Relaxed structures: GaSb

Biaxial strain was applied to GaSb in the (10-10) plane. Positive strain is tensile. The atoms and the rest of the lattice relaxed, so that the only stress is the imposed one.

GaSb (P63mc), +1% biaxial strain in the (10-10) plane, relaxed in PBEsol (VASP):
{"group": "Cmc2_1", "cell": {"a": 4.35, "b": 7.418, "c": 7.17}, "sites": [["Ga", "4a", 0, 0.3331, 0.501], ["Sb", "4a", 0, 0.3317, 0.874]]}

GaSb (P63mc), +2% biaxial strain in the (10-10) plane, relaxed in PBEsol (VASP):
{"group": "Cmc2_1", "cell": {"a": 4.393, "b": 7.379, "c": 7.241}, "sites": [["Ga", "4a", 0, 0.3332, 0.5015], ["Sb", "4a", 0, 0.33, 0.8735]]}

GaSb (P63mc), +2% biaxial strain in the (10-10) plane, other dimensions held, relaxed in PBEsol (VASP):
{"group": "Cmc2_1", "cell": {"a": 4.393, "b": 7.46, "c": 7.241}, "sites": [["Ga", "4a", 0, 0.3331, 0.5011], ["Sb", "4a", 0, 0.3313, 0.8739]]}
